Relaxed structures: YTl2BiSeS3

In YTl2BiSeS3, every Tl atom was replaced by K, In or Cs. Each began in the structure of YTl2BiSeS3, and the atoms and the lattice relaxed within its symmetry.

YTl2BiSeS3 (Pm), relaxed in r2SCAN+rVV10:
{"group": "Pm", "cell": {"a": 7.091, "b": 4.079, "c": 7.822, "beta": 107.37}, "sites": [["Bi", "1a", 0.501, 0, 0.4968], ["S", "1a", 0.7752, 0, 0.2988], ["S", "1b", 0.2529, 0.5, 0.2886], ["S", "1b", 0.7389, 0.5, 0.698], ["Se", "1a", 0.2336, 0, 0.716], ["Tl", "1a", 0.9942, 0, 0.0038], ["Tl", "1b", 0.5093, 0.5, 0.0049], ["Y", "1b", 0.9949, 0.5, 0.4932]]}

YK2BiSeS3 (Pm), relaxed in PBEsol:
{"group": "Pm", "cell": {"a": 7.11, "b": 4.08, "c": 7.704, "beta": 107.76}, "sites": [["Bi", "1a", 0.4995, 0, 0.4978], ["K", "1a", 0.9946, 0, 0.0008], ["K", "1b", 0.5077, 0.5, 0.0087], ["S", "1a", 0.7744, 0, 0.2939], ["S", "1b", 0.2534, 0.5, 0.2906], ["S", "1b", 0.7427, 0.5, 0.7023], ["Se", "1a", 0.2338, 0, 0.7142], ["Y", "1b", 0.9938, 0.5, 0.4918]]}

YK2BiSeS3 (Pm), relaxed in r2SCAN+rVV10:
{"group": "Pm", "cell": {"a": 7.144, "b": 4.102, "c": 7.721, "beta": 107.81}, "sites": [["Bi", "1a", 0.4991, 0, 0.4978], ["K", "1a", 0.9943, 0, 0.0005], ["K", "1b", 0.5084, 0.5, 0.0086], ["S", "1a", 0.7736, 0, 0.2929], ["S", "1b", 0.2538, 0.5, 0.2894], ["S", "1b", 0.7419, 0.5, 0.7034], ["Se", "1a", 0.2349, 0, 0.7152], ["Y", "1b", 0.994, 0.5, 0.4922]]}

YIn2BiSeS3 (Pm), relaxed in PBEsol:
{"group": "Pm", "cell": {"a": 6.997, "b": 4.023, "c": 7.668, "beta": 107.42}, "sites": [["Bi", "1a", 0.5012, 0, 0.497], ["In", "1a", 0.998, 0, 0.0133], ["In", "1b", 0.5129, 0.5, 0.0008], ["S", "1a", 0.7757, 0, 0.2926], ["S", "1b", 0.2442, 0.5, 0.2754], ["S", "1b", 0.7397, 0.5, 0.703], ["Se", "1a", 0.2335, 0, 0.7247], ["Y", "1b", 0.9948, 0.5, 0.4932]]}

YIn2BiSeS3 (Pm), relaxed in r2SCAN+rVV10:
{"group": "Pm", "cell": {"a": 7.044, "b": 4.044, "c": 7.817, "beta": 106.97}, "sites": [["Bi", "1a", 0.5019, 0, 0.4959], ["In", "1a", 0.0055, 0, 0.0306], ["In", "1b", 0.5137, 0.5, 0.9914], ["S", "1a", 0.7786, 0, 0.2972], ["S", "1b", 0.2403, 0.5, 0.2753], ["S", "1b", 0.7301, 0.5, 0.6936], ["Se", "1a", 0.235, 0, 0.7214], ["Y", "1b", 0.9948, 0.5, 0.4946]]}

YCs2BiSeS3 (Pm), relaxed in PBEsol:
{"group": "Pm", "cell": {"a": 7.194, "b": 4.127, "c": 8.333, "beta": 106.5}, "sites": [["Bi", "1a", 0.5, 0, 0.4978], ["Cs", "1a", 0.9936, 0, 0.9999], ["Cs", "1b", 0.5082, 0.5, 0.0086], ["S", "1a", 0.7822, 0, 0.3143], ["S", "1b", 0.2593, 0.5, 0.3098], ["S", "1b", 0.7357, 0.5, 0.6827], ["Se", "1a", 0.2271, 0, 0.6942], ["Y", "1b", 0.994, 0.5, 0.4927]]}

YCs2BiSeS3 (Pm), relaxed in r2SCAN+rVV10:
{"group": "Pm", "cell": {"a": 7.219, "b": 4.144, "c": 8.43, "beta": 106.37}, "sites": [["Bi", "1a", 0.4998, 0, 0.4978], ["Cs", "1a", 0.9932, 0, 0.9997], ["Cs", "1b", 0.5086, 0.5, 0.0086], ["S", "1a", 0.7818, 0, 0.315], ["S", "1b", 0.2603, 0.5, 0.3105], ["S", "1b", 0.7344, 0.5, 0.6818], ["Se", "1a", 0.2276, 0, 0.6934], ["Y", "1b", 0.9943, 0.5, 0.4931]]}

YK2BiSeS3 (Pm), held on the lattice of YTl2BiSeS3, relaxed in r2SCAN:
{"group": "Pm", "cell": {"a": 7.136, "b": 4.106, "c": 7.882, "beta": 107.34}, "sites": [["Bi", "1a", 0.4994, 0, 0.4983], ["K", "1a", 0.995, 0, 0.0009], ["K", "1b", 0.5075, 0.5, 0.0087], ["S", "1a", 0.7747, 0, 0.295], ["S", "1b", 0.2551, 0.5, 0.2923], ["S", "1b", 0.7411, 0.5, 0.7007], ["Se", "1a", 0.2334, 0, 0.7124], ["Y", "1b", 0.9937, 0.5, 0.4917]]}

YK2BiSeS3 (Pm), held on the lattice of YTl2BiSeS3, relaxed in PBEsol:
{"group": "Pm", "cell": {"a": 7.055, "b": 4.057, "c": 7.728, "beta": 107.5}, "sites": [["Bi", "1a", 0.4997, 0, 0.4978], ["K", "1a", 0.9945, 0, 0.0009], ["K", "1b", 0.5078, 0.5, 0.0085], ["S", "1a", 0.7743, 0, 0.2933], ["S", "1b", 0.2536, 0.5, 0.2898], ["S", "1b", 0.7428, 0.5, 0.7031], ["Se", "1a", 0.2334, 0, 0.7147], ["Y", "1b", 0.9939, 0.5, 0.4919]]}

YK2BiSeS3 (Pm), held on the lattice of YTl2BiSeS3, relaxed in r2SCAN+rVV10:
{"group": "Pm", "cell": {"a": 7.091, "b": 4.079, "c": 7.822, "beta": 107.37}, "sites": [["Bi", "1a", 0.4994, 0, 0.4981], ["K", "1a", 0.9945, 0, 0.0007], ["K", "1b", 0.508, 0.5, 0.0085], ["S", "1a", 0.7738, 0, 0.2933], ["S", "1b", 0.2544, 0.5, 0.29], ["S", "1b", 0.7418, 0.5, 0.7029], ["Se", "1a", 0.234, 0, 0.7143], ["Y", "1b", 0.994, 0.5, 0.492]]}
